Computed properties of NbZrHg2 (P4mm)

This crystal was modelled from HfZrAg2 (P4mm) by replacing Ag by Cu, then replacing Hf by Nb, then replacing Cu by Hg.

Method
Structure relaxed by r2SCAN in our DFT code. Relaxed separately: the hybrid HSE06 (our DFT code), PBEsol (our DFT code) and r2SCAN+D3(BJ)+SOC (our DFT code).

Computing times, on virtual CPUs of a shared AMD EPYC server
Method | k-points | One run
r2SCAN (our DFT code) | 12×12×6 | 66 s on 1 CPU
r2SCAN (VASP) | 12×12×6 | not given
PBEsol (our DFT code) | 12×12×6 | 38 s on 1 CPU
r2SCAN+D3(BJ)+SOC (our DFT code) | 12×12×6 | 1.9 min on 1 CPU
MS1 (VASP) | 12×12×6 | not given
HSE06 (our DFT code) | 10×10×5 | 68 s on 4 CPUs
One run is the wall time to compute the 4-atom cell from scratch, at fixed geometry with those k-points, plus any analysis of its bands, orbitals and charges, which differs between methods.

The Fermi velocity is from interpolated bands, which at times puts it 10 to 20% too low. HSE06 tends to make a metal's bands too wide and its moments too large, so a GGA is often nearer to measurement. The density of states is a broadened average over interpolated bands, and can be 20% or more from the value at the Fermi level itself.

Structure
The crystal is tetragonal (P4mm). Its primitive cell in POSCAR format:
NbZrHg2
1.0
3.6356 0 0
0 3.6356 0
0 0 6.2362
Zr Hg Nb
1 2 1
Direct
0.5 0.5 0.2568
0 0 0.5198
0.5 0.5 0.7767
0 0 0.0212

Stability
At 0 K, r2SCAN finds no imaginary vibration at the zone centre, though PBEsol finds almost no stiffness against one strain. In r2SCAN it is unstable against its elements.

Properties
Formation energy (eV/atom): r2SCAN gives 0.091, HSE06 gives 0.095, PBEsol gives 0.032, r2SCAN+D3(BJ)+SOC gives −0.003
Volume per atom (Å³): r2SCAN gives 20.61, HSE06 gives 20.52, PBEsol gives 19.97, r2SCAN+D3(BJ)+SOC gives 20.05
Density of states at E_F (states/eV per atom): r2SCAN gives 1.02, HSE06 gives 0.81, PBEsol gives 1.07, r2SCAN+D3(BJ)+SOC gives 1.03
Highest phonon at Γ (cm⁻¹): r2SCAN gives 190, PBEsol gives 190
Mean Fermi velocity (10⁵ m/s): r2SCAN gives 3.7, HSE06 gives 4.6, PBEsol gives 3.5, r2SCAN+D3(BJ)+SOC gives 3.5

It has no band gap in r2SCAN, and the states at the Fermi level are mainly Nb d and Zr d. It has none in HSE06 either. The machine-learned potential MACE-MPA-0 has no result, as it relaxes the parent to another structure.